Relaxed structures: Mg2SiO4

In Mg2SiO4, every Si atom was replaced by Ti, Ge or Sn. Each began in the structure of Mg2SiO4, and the atoms and the lattice relaxed within its symmetry.

Mg2TiO4 (P-3m1), relaxed in r2SCAN:
{"group": "P-3m1", "cell": {"a": 6.0, "c": 5.083}, "sites": [["Mg", "1a", 0, 0, 0], ["Mg", "3f", 0, 0.5, 0.5], ["O", "2d", "1/3", "2/3", 0.695], ["O", "6i", 0.1799, 0.3599, 0.2288], ["Ti", "2d", "1/3", "2/3", 0.0575]]}

Mg2SnO4 (P-3m1), relaxed in r2SCAN:
{"group": "P-3m1", "cell": {"a": 6.081, "c": 5.253}, "sites": [["Mg", "1a", 0, 0, 0], ["Mg", "3f", 0, 0.5, 0.5], ["O", "2d", "1/3", "2/3", 0.6745], ["O", "6i", 0.1736, 0.3473, 0.236], ["Sn", "2d", "1/3", "2/3", 0.0411]]}

Mg2GeO4 (P-3m1), held on the lattice of Mg2SiO4, relaxed in r2SCAN:
{"group": "P-3m1", "cell": {"a": 5.939, "c": 4.777}, "sites": [["Ge", "2d", "1/3", "2/3", 0.0638], ["Mg", "1a", 0, 0, 0], ["Mg", "3f", 0, 0.5, 0.5], ["O", "2d", "1/3", "2/3", 0.7064], ["O", "6i", 0.1802, 0.3603, 0.2318]]}

Mg2GeO4 (P-3m1), held on the lattice of Mg2SiO4, relaxed in PBEsol:
{"group": "P-3m1", "cell": {"a": 5.947, "c": 4.791}, "sites": [["Ge", "2d", "1/3", "2/3", 0.063], ["Mg", "1a", 0, 0, 0], ["Mg", "3f", 0, 0.5, 0.5], ["O", "2d", "1/3", "2/3", 0.705], ["O", "6i", 0.1797, 0.3593, 0.232]]}
